Computed properties of BaSr2Pb3Se6 (C2/m)

This crystal was derived from CaPbS2 (R-3m) by replacing 33.3% of the Ca by Ba in an ordered pattern, then replacing Ca by Sr, then replacing S by Se.

Structure relaxed by HSE06 in our DFT code. Relaxed separately: r2SCAN (our DFT code) and the machine-learned potential PET-MAD-S 1.6.

Computing times, on virtual CPUs of a shared AMD EPYC server
Method | k-points | One run
HSE06 (our DFT code) | 2×2×2 | 75 s on 1 CPU
r2SCAN (our DFT code) | 4×4×4 | 1.8 min on 1 CPU
GLLB-SC (GPAW) | 4×4×4 | not given
r2SCAN0 (our DFT code) | 2×2×2 | 52 s on 2 CPUs
PET-MAD-S 1.6 | n/a | under 1 s on 1 CPU
One run is the wall time to compute the 12-atom cell from scratch, at fixed geometry with those k-points, plus any analysis of its bands, orbitals and charges, which differs between methods. Semilocal runs correct the energies, forces and stresses of HSE06 (our DFT code) and r2SCAN0 (our DFT code) for a coarse k-mesh, and a single run's time leaves them out.

Spin-orbit coupling is left out of the properties listed below, though the crystal holds Pb. The HSE06 k-mesh is coarse, which can put its gap about 0.05 eV off.

{"space_group": "C2/m (No. 12)", "abc_angstrom": [7.714, 13.351, 7.71], "angles": [90, 109.46, 90], "sites": [["Se", "4i", 0.7411, 0, 0.2522], ["Se", "8j", 0.2565, 0.1714, 0.2558], ["Ba", "2a", 0, 0, 0], ["Sr", "4g", 0, 0.3338, 0], ["Pb", "4h", 0, 0.1676, 0.5], ["Pb", "2d", 0, 0.5, 0.5]]}

Property | HSE06 | r2SCAN | PET-MAD-S 1.6
Band gap (eV) | 2.15 | 1.91 | n/a
Formation energy (eV/atom) | −1.418 | −1.510 | −1.529
Volume per atom (Å³) | 31.19 | 31.28 | 31.17
Bulk modulus (GPa) | n/a | n/a | 45
Harmonic-mean electron mass (m_e) | n/a | 0.250 | n/a
Harmonic-mean hole mass (m_e) | n/a | 0.38 | n/a

In HSE06 the gap is direct in this ordered cell. r2SCAN0 typically makes a semiconductor's gap 0.7 eV too wide. The hybrid r2SCAN0 in our DFT code disagrees on the band gap, giving 3.05 eV. GLLB-SC in the program GPAW disagrees on the band gap, giving 2.84 eV.

At 0 K, HSE06 finds no imaginary vibration at the zone centre.